Relaxed structures: Sn2S3Se

One point defect at a time was put into Sn2S3Se: Se vacancy (site 2 of 2); S-on-Se antisite (site 2 of 2). The perfect cell has 24 atoms. Its lattice was held, and the atoms relaxed.

Sn2S3Se (started in Cm), relaxed in LDA (CP2K):
24
Lattice="-1.5729 3.683 6.1681 1.5729 3.683 -6.1681 -11.8283 -1.8415 0.2586" pbc="T T T"
Sn -4.703 1.842 -4.476
Se -0.478 3.683 -4.505
S -3.562 3.683 -3.089
Sn -11.029 0 -2.814
S -6.637 1.842 -2.804
Sn -11.029 3.683 -2.814
S -9.872 1.842 -1.441
S -1.109 1.841 -1.379
Sn -5.514 3.683 -1.421
S -1.109 5.524 -1.379
S -4.359 1.842 -0.031
S -4.359 5.525 -0.031
Se -7.568 0 0.268
Sn -11.8 1.842 0.256
Se -7.568 3.683 0.268
Sn -11.8 5.525 0.256
S -10.663 0 1.658
Sn -6.276 1.842 1.692
S -10.663 3.683 1.658
Se -2.051 3.683 1.663
S -5.135 3.683 3.079
S -8.21 1.842 3.364
S -11.445 1.842 4.727
Sn -7.086 3.683 4.747

A neutral Se vacancy (site 2 of 2) in Sn2S3Se (Cm), 24-atom cell, relaxed in r2SCAN+D3(BJ) (VASP):
23
Lattice="-1.583 3.7036 6.2046 1.583 3.7036 -6.2046 -12.4741 -1.8518 0.1147" pbc="T T T"
Se -0.432 3.713 -4.578
S -3.831 3.704 -3.152
S -6.944 2.021 -3.138
S -10.451 1.842 -1.642
Sn -5.87 3.704 -1.483
Sn -6.478 0 -1.399
S -1.067 1.856 -1.435
S -1.049 5.552 -1.436
S -4.785 1.86 -0.034
S -4.783 5.546 -0.033
Sn -12.401 1.85 0.064
Se -7.898 3.704 0.244
S -11.253 0.002 1.444
S -11.268 3.702 1.475
Se -2.022 3.695 1.643
Sn -6.412 2.007 1.817
Sn -6.411 5.4 1.818
S -8.527 1.682 3.067
Sn -13.176 0 3.181
Sn -13.207 3.704 3.177
S -5.573 3.703 3.398
S -12.033 1.863 4.567
Sn -13.981 1.854 6.266

A neutral Se vacancy (site 2 of 2) in Sn2S3Se (Cm), 24-atom cell, relaxed in rev-vdW-DF2 (VASP):
23
Lattice="-1.5942 3.7355 6.2564 1.5942 3.7355 -6.2564 -12.3034 -1.8677 0.1818" pbc="T T T"
Se -0.453 3.749 -4.617
S -6.871 2.046 -3.146
S -3.711 3.735 -3.131
S -10.257 1.856 -1.589
Sn -5.783 3.734 -1.462
Sn -6.403 -0.001 -1.397
S -1.092 1.875 -1.447
S -1.067 5.599 -1.448
S -4.682 1.864 -0.008
S -4.676 5.601 -0.005
Sn -12.238 1.867 0.133
Se -7.832 3.736 0.284
S -11.064 0.004 1.512
S -11.085 3.734 1.557
Se -2.058 3.724 1.663
Sn -6.322 2.02 1.869
Sn -6.318 5.448 1.87
S -8.466 1.685 3.111
Sn -13.008 0.002 3.274
Sn -13.05 3.737 3.27
S -5.483 3.732 3.475
S -11.849 1.884 4.675
Sn -13.827 1.872 6.386

A neutral Se vacancy (site 2 of 2) in Sn2S3Se (Cm), 24-atom cell, relaxed in LDA (CP2K):
23
Lattice="-1.5729 3.683 6.1681 1.5729 3.683 -6.1681 -11.8283 -1.8415 0.2586" pbc="T T T"
Se -0.438 3.697 -4.545
S -3.515 3.683 -3.071
S -6.63 2.011 -3.048
S -9.816 1.829 -1.485
S -1.081 1.85 -1.421
Sn -5.551 3.682 -1.405
S -1.054 5.519 -1.419
Sn -6.116 0 -1.341
S -4.459 1.844 0.025
S -4.451 5.517 0.03
Sn -11.768 1.839 0.219
Se -7.568 3.685 0.319
S -10.611 0.004 1.569
S -10.632 3.68 1.622
Se -2.024 3.671 1.652
Sn -6.103 1.986 1.864
Sn -6.098 5.378 1.865
S -8.204 1.668 3.123
Sn -12.529 0.002 3.309
Sn -12.574 3.684 3.305
S -5.257 3.68 3.438
S -11.387 1.858 4.693
Sn -13.335 1.846 6.382

A neutral S-on-Se antisite (site 2 of 2) in Sn2S3Se (Cm), 24-atom cell, relaxed in r2SCAN+D3(BJ) (VASP):
24
Lattice="-1.583 3.7036 6.2046 1.583 3.7036 -6.2046 -12.4741 -1.8518 0.1147" pbc="T T T"
Sn -5.043 1.861 -4.587
Se -0.47 3.707 -4.526
S -3.899 3.704 -3.194
Sn -11.658 0 -2.971
Sn -11.646 3.704 -2.969
S -6.979 1.853 -2.889
S -10.502 1.847 -1.589
Sn -5.847 0 -1.495
Sn -5.842 3.703 -1.505
S -1.105 1.852 -1.385
S -1.099 5.556 -1.387
S -4.7 1.853 -0.105
S -4.699 5.554 -0.105
Sn -12.439 1.851 0.113
Sn -12.438 5.556 0.113
S -7.768 0 0.224
Se -7.923 3.704 0.183
S -11.296 0 1.517
S -11.304 3.704 1.522
Sn -6.627 1.842 1.617
Se -2.054 3.701 1.679
S -5.488 3.703 3.008
S -8.562 1.85 3.315
S -12.084 1.857 4.616

A neutral S-on-Se antisite (site 2 of 2) in Sn2S3Se (Cm), 24-atom cell, relaxed in rev-vdW-DF2 (VASP):
24
Lattice="-1.5942 3.7355 6.2564 1.5942 3.7355 -6.2564 -12.3034 -1.8677 0.1818" pbc="T T T"
Sn -4.947 1.877 -4.592
Se -0.487 3.739 -4.565
S -3.787 3.736 -3.184
Sn -11.484 -0.001 -2.929
S -6.909 1.87 -2.885
Sn -11.467 3.735 -2.927
Sn -5.762 0.001 -1.476
S -10.306 1.86 -1.533
Sn -5.756 3.736 -1.486
S -1.124 1.867 -1.398
S -1.115 5.603 -1.401
S -4.593 1.868 -0.074
S -4.592 5.604 -0.074
Sn -12.268 1.866 0.181
Se -7.863 3.736 0.216
Sn -12.268 5.604 0.18
S -7.703 0 0.259
S -11.104 0 1.598
S -11.114 3.735 1.604
Sn -6.542 1.859 1.664
Se -2.082 3.73 1.692
S -5.386 3.736 3.07
S -8.503 1.866 3.372
S -11.9 1.874 4.724

A neutral S-on-Se antisite (site 2 of 2) in Sn2S3Se (Cm), 24-atom cell, relaxed in LDA (CP2K):
24
Lattice="-1.5729 3.683 6.1681 1.5729 3.683 -6.1681 -11.8283 -1.8415 0.2586" pbc="T T T"
Sn -4.733 1.85 -4.49
Se -0.462 3.688 -4.497
S -3.592 3.684 -3.1
Sn -11.019 0 -2.81
S -6.667 1.844 -2.807
Sn -10.996 3.683 -2.806
Sn -5.54 0 -1.418
S -9.854 1.833 -1.432
S -1.1 1.841 -1.376
Sn -5.535 3.683 -1.427
S -1.089 5.524 -1.38
S -4.387 1.842 -0.037
S -4.385 5.525 -0.037
S -7.45 0 0.295
Sn -11.787 1.84 0.259
Se -7.597 3.683 0.255
Sn -11.786 5.525 0.259
S -10.64 0 1.655
Sn -6.307 1.833 1.678
S -10.652 3.683 1.663
Se -2.035 3.677 1.671
S -5.169 3.683 3.066
S -8.24 1.839 3.361
S -11.427 1.85 4.736
